Crystal record: Zr5Ru4In (P4/mmm)

This crystal was built from Sc5Ru4In (P4/mmm) by replacing Sc by Zr.

Method
The DFT code relaxed the cell in r2SCAN, with the DFT code's soft PAW datasets, plane waves to 500 eV, Gaussian smearing of 0.1 eV. A copy was also relaxed with the hybrid HSEsol+SOC, PBEsol and the machine-learned potential PET-OMat-S.

Computing times, on virtual CPUs of a shared AMD EPYC server
Method | k-points | One run
r2SCAN | 9×9×2 | 42 s on 1 CPU
PBEsol | 9×9×2 | 24 s on 1 CPU
r2SCAN+SOC | 9×9×2 | 42 s on 2 CPUs
HSEsol+SOC | 9×9×2 | 71 s on 16 CPUs
PET-OMat-S | n/a | under 1 s on 1 CPU
One run is the wall time to compute the 10-atom cell from scratch, at fixed geometry with those k-points, plus any analysis of its bands, orbitals and charges, which differs between methods.

HSEsol+SOC tends to make a metal's bands too wide and its moments too large, so a GGA is often nearer to measurement. HSEsol is HSE06's screened hybrid on PBEsol in place of PBE. The density of states is a broadened average over interpolated bands, and can be 20% or more from the value at the Fermi level itself.

Structure
The crystal is tetragonal (P4/mmm). Its primitive cell in fractional coordinates:
a, b, c = 3.244, 3.244, 17.39 Å; α, β, γ = 90°, 90°, 90°
Zr 0 0 0
Zr 0 0 0.1882
Zr 0 0 0.8118
Zr 0 0 0.376
Zr 0 0 0.624
Ru 0.5 0.5 0.0935
Ru 0.5 0.5 0.9065
Ru 0.5 0.5 0.2811
Ru 0.5 0.5 0.7189
In 0.5 0.5 0.5

Properties
Property | r2SCAN | HSEsol+SOC | PBEsol | PET-OMat-S
Formation energy (eV/atom) | −0.635 | n/a | −0.564 | −0.551
Volume per atom (Å³) | 18.30 | 17.69 | 17.82 | 18.54
Bulk modulus (GPa) | 155 | n/a | 161 | 129
Density of states at E_F (states/eV per atom) | 0.33 | 0.21 | 0.35 | n/a
Shear modulus (GPa) | 69 | n/a | 68 | 49
Debye temperature from elasticity (K) | 352 | n/a | 349 | 299
Highest phonon at Γ (cm⁻¹) | n/a | n/a | 268 | 259

It has no band gap in r2SCAN, and the states at the Fermi level are mainly Zr d and Ru d. It has none in HSEsol+SOC either. With 12×12×3 k-points in place of 9×9×2, r2SCAN gives a density of states at E_F of 0.39 states/eV per atom.

Stability
At 0 K, PBEsol finds no imaginary vibration at the zone centre.